Relaxed structures: GeC

Films of GeC with (11-20) faces were cut to different thicknesses. Each has the bulk's composition, and bare surfaces. The in-plane lattice was held at the bulk's, and all atoms relaxed.

The (11-20) surface of GeC (R-3m), 6.5 Å film, relaxed in PBE:
16
Lattice="5.82 -0.0001 0 -1.8187 5.3336 0 0 0 17.8801" pbc="T T F"
Ge 4.279 0.244 6.307
Ge -0.277 5.09 6.307
C 4.377 2.276 6.646
C -0.376 3.058 6.646
Ge 0.827 2.299 8.12
Ge 3.175 3.034 8.12
C 0.69 0.272 8.167
C 3.311 5.061 8.167
C 4.22 2.394 9.713
C -0.219 2.939 9.713
Ge 4.084 0.368 9.76
Ge -0.083 4.966 9.76
C 0.534 0.391 11.234
C 3.468 4.942 11.234
Ge 0.632 2.423 11.573
Ge 3.369 2.91 11.573

The (11-20) surface of GeC (R-3m), 9.8 Å film, relaxed in PBE:
24
Lattice="5.82 -0.0001 0 -1.8187 5.3336 0 0 0 21.1335" pbc="T T F"
Ge 4.285 0.241 6.294
Ge -0.284 5.092 6.294
C 4.394 2.251 6.68
C -0.393 3.083 6.68
Ge 0.822 2.294 8.112
Ge 3.18 3.04 8.112
C 0.704 0.274 8.155
C 3.297 5.06 8.155
Ge 4.091 0.367 9.747
C 4.204 2.393 9.742
C -0.202 2.94 9.742
Ge -0.089 4.967 9.747
C 0.707 0.274 11.392
Ge 0.82 2.3 11.386
Ge 3.181 3.034 11.386
C 3.294 5.06 11.392
Ge 4.089 0.373 13.022
C 4.206 2.393 12.979
C -0.205 2.941 12.979
Ge -0.088 4.96 13.022
C 0.517 0.416 14.454
C 3.485 4.917 14.454
Ge 0.626 2.425 14.84
Ge 3.376 2.908 14.84

The (11-20) surface of GeC (R-3m), 13.0 Å film, relaxed in PBE:
32
Lattice="5.82 -0.0001 0 -1.8187 5.3336 0 0 0 24.3868" pbc="T T F"
Ge 4.288 0.243 6.28
Ge -0.287 5.091 6.28
C 4.399 2.244 6.69
C -0.398 3.09 6.69
C 0.709 0.273 8.148
Ge 0.82 2.29 8.112
Ge 3.181 3.044 8.112
C 3.293 5.061 8.148
Ge 4.092 0.367 9.744
C 4.199 2.394 9.749
C -0.198 2.939 9.749
Ge -0.091 4.967 9.744
C 0.728 0.263 11.392
Ge 0.823 2.281 11.375
Ge 3.178 3.053 11.375
C 3.273 5.071 11.392
Ge 4.087 0.386 13.012
C 4.183 2.404 12.995
C -0.181 2.93 12.995
Ge -0.086 4.948 13.012
C 0.712 0.273 14.638
Ge 0.818 2.3 14.643
Ge 3.183 3.034 14.643
C 3.29 5.061 14.638
C 4.202 2.394 16.239
C -0.201 2.94 16.239
Ge 4.091 0.377 16.275
Ge -0.089 4.957 16.275
C 0.512 0.423 17.697
C 3.49 4.911 17.697
Ge 0.623 2.424 18.107
Ge 3.379 2.91 18.107

The (11-20) surface of GeC (R-3m), 16.3 Å film, relaxed in PBE:
40
Lattice="5.82 -0.0001 0 -1.8187 5.3336 0 0 0 27.6402" pbc="T T F"
Ge 4.288 0.242 6.288
Ge -0.287 5.092 6.288
C 4.404 2.237 6.693
C -0.403 3.096 6.693
Ge 0.819 2.292 8.113
Ge 3.183 3.041 8.113
C 0.708 0.279 8.152
C 3.294 5.054 8.152
Ge 4.092 0.366 9.745
Ge -0.091 4.968 9.745
C 4.2 2.39 9.752
C -0.198 2.943 9.752
C 0.732 0.262 11.392
Ge 0.824 2.276 11.374
Ge 3.177 3.057 11.374
C 3.269 5.071 11.392
Ge 4.088 0.388 13.012
C 4.178 2.405 12.999
C -0.176 2.928 12.999
Ge -0.086 4.945 13.012
C 0.733 0.262 14.642
Ge 0.823 2.278 14.628
Ge 3.178 3.055 14.628
C 3.268 5.072 14.642
C 4.178 2.404 16.248
C -0.177 2.929 16.248
Ge 4.087 0.391 16.266
Ge -0.085 4.943 16.266
C 0.711 0.276 17.888
Ge 0.818 2.301 17.895
Ge 3.183 3.033 17.895
C 3.29 5.057 17.888
Ge 4.092 0.375 19.527
C 4.203 2.388 19.488
C -0.201 2.946 19.488
Ge -0.091 4.959 19.527
C 0.507 0.429 20.948
C 3.495 4.904 20.948
Ge 0.623 2.425 21.353
Ge 3.379 2.908 21.353
